Relaxed structures: ReSSe

In ReSSe, every Re atom was replaced by Mo or W. Each began in the structure of ReSSe, and the atoms and the lattice relaxed within its symmetry.

ReSSe (P-6m2), unstable to distortion according to a learned potential, relaxed in r2SCAN+D3(BJ) (our DFT code):
{"group": "P-6m2", "cell": {"a": 3.291, "c": 12.239}, "sites": [["Re", "1d", "1/3", "2/3", 0.5], ["Re", "1e", "2/3", "1/3", 0], ["S", "2i", "2/3", "1/3", 0.3818], ["Se", "2h", "1/3", "2/3", 0.1335]]}

ReSSe (P-6m2), unstable to distortion according to a learned potential, relaxed in rVV10 (our DFT code):
{"group": "P-6m2", "cell": {"a": 3.314, "c": 12.47}, "sites": [["Re", "1d", "1/3", "2/3", 0.5], ["Re", "1e", "2/3", "1/3", 0], ["S", "2i", "2/3", "1/3", 0.3805], ["Se", "2h", "1/3", "2/3", 0.1367]]}

ReSSe (P-6m2), unstable to distortion according to a learned potential, relaxed in r2SCAN+rVV10 (VASP):
{"group": "P-6m2", "cell": {"a": 3.307, "c": 12.279}, "sites": [["Re", "1d", "1/3", "2/3", 0.5], ["Re", "1e", "2/3", "1/3", 0], ["S", "2i", "2/3", "1/3", 0.3822], ["Se", "2h", "1/3", "2/3", 0.1328]]}

MoSSe (P-6m2), relaxed in rVV10 (our DFT code):
{"group": "P-6m2", "cell": {"a": 3.283, "c": 12.777}, "sites": [["Mo", "1d", "1/3", "2/3", 0.5], ["Mo", "1e", "2/3", "1/3", 0], ["S", "2i", "2/3", "1/3", 0.3782], ["Se", "2h", "1/3", "2/3", 0.134]]}

WSSe (P-6m2), held on the lattice of ReSSe, relaxed in r2SCAN+D3(BJ) (our DFT code):
{"group": "P-6m2", "cell": {"a": 3.287, "c": 12.249}, "sites": [["S", "2i", "2/3", "1/3", 0.3761], ["Se", "2h", "1/3", "2/3", 0.1356], ["W", "1d", "1/3", "2/3", 0.5], ["W", "1e", "2/3", "1/3", 0]]}

WSSe (P-6m2), held on the lattice of ReSSe, relaxed in rVV10 (our DFT code):
{"group": "P-6m2", "cell": {"a": 3.314, "c": 12.472}, "sites": [["S", "2i", "2/3", "1/3", 0.3759], ["Se", "2h", "1/3", "2/3", 0.1367], ["W", "1d", "1/3", "2/3", 0.5], ["W", "1e", "2/3", "1/3", 0]]}
